Ba4Zn (I4/mmm)

This crystal was derived from Sr4Zn (I4/mmm) by replacing Sr by Ba.

Our DFT code relaxed the cell in PBEsol, with our DFT code's soft PAW datasets, plane waves to 420 eV, Gaussian smearing of 0.1 eV. A copy was also relaxed with the hybrid HSE06 (our DFT code) and the machine-learned potential PET-OMAD-S.

Computing times, on virtual CPUs of a shared AMD EPYC server
Method | k-points | One run
PBEsol (our DFT code) | 9×9×9 | 45 s on 1 CPU
MS-PBEl (VASP) | 9×9×9 | not given
r2SCAN (our DFT code) | 9×9×9 | 56 s on 1 CPU
HSE06 (our DFT code) | 7×7×7 | 31 s on 8 CPUs
PET-OMAD-S | n/a | under 1 s on 1 CPU
One run is the wall time to compute the 5-atom cell from scratch, at fixed geometry with those k-points, plus any analysis of its bands, orbitals and charges, which differs between methods.

HSE06 tends to make a metal's bands too wide and its moments too large, so a GGA is often nearer to measurement. The density of states is a broadened average over interpolated bands, and can be 20% or more from the value at the Fermi level itself.

The crystal is tetragonal (I4/mmm). Its primitive cell in POSCAR format:
Ba4Zn
1.0
0 -4.1257 0
-4.1257 0 0
2.0629 -2.0629 -13.8339
Zn Ba
1 4
Direct
0 0 0
0.1897 0.8103 0.6207
0.8103 0.1897 0.3793
0.4334 0.5666 0.1332
0.5666 0.4334 0.8668

At 0 K, PBEsol finds no imaginary vibration at the zone centre.

Property | Method and value
Formation energy (eV/atom) | PBEsol gives −0.045, HSE06 gives −0.053, PET-OMAD-S gives −0.049
Volume per atom (Å³) | PBEsol gives 47.09, HSE06 gives 53.74, PET-OMAD-S gives 46.99
Bulk modulus (GPa) | PBEsol gives 12, HSE06 gives 11, PET-OMAD-S gives 10
Density of states at E_F (states/eV per atom) | PBEsol gives 1.55, HSE06 gives 1.22
Shear modulus (GPa) | PBEsol gives 7, HSE06 gives 7, PET-OMAD-S gives 9
Debye temperature from elasticity (K) | PBEsol gives 120, HSE06 gives 116, PET-OMAD-S gives 127

It has no band gap in PBEsol, and the states at the Fermi level are mainly Ba d. It has none in HSE06 either. Local-orbital AM05 in the program SIESTA disagrees on the formation energy, giving 0.133 eV/atom.